Relaxed structures: Pt2Si3

Biaxial strain was applied to Pt2Si3 in the (0001) plane. Positive strain is tensile. The atoms and the rest of the lattice relaxed, so that the only stress is the imposed one.

Pt2Si3 (P63/mmc), +0.8% biaxial strain in the (0001) plane, relaxed in PBE:
{"group": "P6_3/mmc", "cell": {"a": 3.971, "c": 12.043}, "sites": [["Pt", "4f", "1/3", "2/3", 0.1366], ["Si", "2b", 0, 0, 0.25], ["Si", "4f", "1/3", "2/3", 0.5662]]}

Pt2Si3 (P63/mmc), +1.6% biaxial strain in the (0001) plane, relaxed in PBE:
{"group": "P6_3/mmc", "cell": {"a": 4.003, "c": 11.993}, "sites": [["Pt", "4f", "1/3", "2/3", 0.1363], ["Si", "2b", 0, 0, 0.25], ["Si", "4f", "1/3", "2/3", 0.567]]}

Pt2Si3 (P63/mmc), +2.4% biaxial strain in the (0001) plane, relaxed in PBE:
{"group": "P6_3/mmc", "cell": {"a": 4.034, "c": 11.946}, "sites": [["Pt", "4f", "1/3", "2/3", 0.1359], ["Si", "2b", 0, 0, 0.25], ["Si", "4f", "1/3", "2/3", 0.5678]]}

Pt2Si3 (P63/mmc), +2.4% biaxial strain in the (0001) plane, other dimensions held, relaxed in PBE:
{"group": "P6_3/mmc", "cell": {"a": 4.034, "c": 12.096}, "sites": [["Pt", "4f", "1/3", "2/3", 0.1361], ["Si", "2b", 0, 0, 0.25], ["Si", "4f", "1/3", "2/3", 0.567]]}
